Crystal record: Pb2CdBeSe4 (P3m1)

This crystal was derived from Pb2CdZnSe4 (P3m1; itself made from CdSe by substitution) by replacing Zn by Be.

Method
HSE06: hybrid DFT (our DFT code), gave the structure
r2SCAN: meta-GGA DFT (our DFT code), relaxed for itself
PET-MAD-S 1.6: machine-learned potential, relaxed for itself
PBE0: hybrid DFT (VASP), at the HSE06 geometry

Computing times, on virtual CPUs of a shared Intel Xeon server
Method | k-points | One run
HSE06 (our DFT code) | 8×8×2 | 2.8 min on 4 CPUs
HSE06 (VASP) | 4×4×1 | not given
r2SCAN (our DFT code) | 8×8×2 | 2.1 min on 1 CPU
PBE0 (VASP) | 4×4×1 | not given
PET-MAD-S 1.6 | n/a | under 1 s on 1 CPU
One run is the wall time to compute the 8-atom cell from scratch, at fixed geometry with those k-points, plus any analysis of its bands, orbitals and charges, which differs between methods. Semilocal runs correct the energies, forces and stresses of HSE06 (VASP) for a coarse k-mesh, and a single run's time leaves them out.

A machine-learned potential finds that this structure, once disturbed, distorts and gains at least 65 meV per atom. The PBE0 k-mesh misses a band edge, which was reached by a step of 0.23 eV along the r2SCAN bands. Spin-orbit coupling is left out of the properties listed below, though the crystal holds Pb. PBE0 is a global hybrid on PBE. PBE0 typically makes a semiconductor's gap 0.5 eV too wide.

Properties
Property | Method and value
Band gap (eV) | HSE06 gives 1.11, r2SCAN gives 0.80, PBE0 gives 1.81
Formation energy (eV/atom) | HSE06 gives −0.498, r2SCAN gives −0.534, PET-MAD-S 1.6 gives −0.544
Volume per atom (Å³) | HSE06 gives 29.88, r2SCAN gives 29.72, PET-MAD-S 1.6 gives 29.66
Harmonic-mean electron mass (m_e) | r2SCAN gives 0.758
Harmonic-mean hole mass (m_e) | r2SCAN gives 0.80

In HSE06 the gap is indirect.

Stability
At 0 K, PET-MAD-S 1.6 finds a vibration that is very soft or unstable.

Structure
The crystal is trigonal (P3m1). Its primitive cell in extended XYZ format, in Å:
8
Lattice="4.1333 0 0 -2.0666 3.5795 0 0 0 16.1593" pbc="T T T"
Be 0 0 12.502
Se 0 0 7.066
Se 2.067 1.193 2.31
Se 0 0 14.784
Se 2.067 1.193 11.93
Cd 2.067 1.193 15.724
Pb 0 0 3.845
Pb 2.067 1.193 8.625

Be has 4 Se at 2.28 to 2.45 Å; Cd has 4 Se at 2.56 to 2.75 Å; Pb has 4 Se at 2.84 to 3.31 Å.